WZrSe4 (P3m1)

WZrSe4 was built from WSnSe4 (P3m1; itself made from SnS2 by substitution) by replacing Sn by Zr.

How was it computed?
rev-vdW-DF2: plane-wave DFT (VASP), gave the structure

Computing times, on virtual CPUs of a shared server
Method | k-points | One run
rev-vdW-DF2 (VASP) | 12×12×3 | 2.7 min on 1 CPU
rSCAN (VASP) | 12×12×3 | 7.7 min on 1 CPU
One run is the wall time to compute the 6-atom cell from scratch, at fixed geometry with those k-points, plus any analysis of its bands, orbitals and charges, which differs between methods.

A machine-learned potential finds that this structure, once disturbed, distorts and gains at least 75 meV per atom. The density of states is a broadened average over interpolated bands, and can be 20% or more from the value at the Fermi level itself.

Where are the atoms?
The crystal is trigonal (P3m1). Its primitive cell in extended XYZ format, in Å:
6
Lattice="3.5516 0 0 -1.7758 3.0758 0 0 0 12.5005" pbc="T T T"
Se 1.776 1.025 9.389
Se 0 2.051 3.264
Se 0 0 12.367
Se 0 0 6.228
Zr 1.776 1.025 1.569
W 0 2.051 7.809

What does the calculation predict?
Property | rev-vdW-DF2
Formation energy (eV/atom) | −0.755
Volume per atom (Å³) | 22.76
Density of states at E_F (states/eV per atom) | 0.35

It has no band gap in rev-vdW-DF2, and the states at the Fermi level are mainly W d, Se p and Zr d.